Relaxed structures: Bi2InSbTe6

In a sheet of Bi2InSbTe6, one Te atom in 12 (site 2 of 6) was replaced by P or S. All runs used one cell of 20 atoms, in which the atoms and the in-plane lattice relaxed.

P substituting for Te (site 2 of 6) in a sheet of Bi2InSbTe6, 1 in 12, spin-polarized, relaxed in PBEsol (GPAW):
20
Lattice="7.3459 4.1947 0 -7.3459 4.1947 0 0 0 20.4263" pbc="T T F"
Te 2.484 4.195 6.522
Te -1.216 2.058 6.572
Te -1.216 6.332 6.572
P -5.001 4.195 6.734
In -2.659 4.195 7.879
Sb 1.283 1.977 8.098
Sb 1.283 6.412 8.098
In 4.885 4.195 8.172
Te -3.573 2.124 10.036
Te -0.067 4.195 10.038
Te -3.573 6.265 10.036
Te 7.326 4.195 10.105
Bi 2.424 4.195 12.032
Bi -1.211 2.122 12.179
Bi -4.881 4.195 12.2
Bi -1.211 6.267 12.179
Te 1.269 2.13 13.924
Te 4.843 4.195 13.904
Te 1.269 6.259 13.924
Te -2.461 4.195 13.993

S substituting for Te (site 2 of 6) in a sheet of Bi2InSbTe6, 1 in 12, relaxed in PBEsol (GPAW):
20
Lattice="7.3383 4.24 0 -7.3383 4.24 0 0 0 20.4263" pbc="T T F"
Te 2.407 4.24 6.489
Te -1.273 2.131 6.577
Te -1.273 6.349 6.577
S -4.966 4.24 6.874
In -2.629 4.24 8.021
In 4.831 4.24 8.071
Sb 1.234 2.069 8.15
Sb 1.234 6.412 8.15
Te -3.572 2.138 10.01
Te -0.001 4.24 10.042
Te -3.572 6.342 10.01
Te 7.295 4.24 10.093
Bi -1.19 2.131 12.148
Bi -4.866 4.24 12.128
Bi 2.457 4.24 12.088
Bi -1.19 6.349 12.148
Te 1.289 2.141 13.889
Te -2.426 4.24 13.934
Te 4.923 4.24 13.907
Te 1.289 6.339 13.889
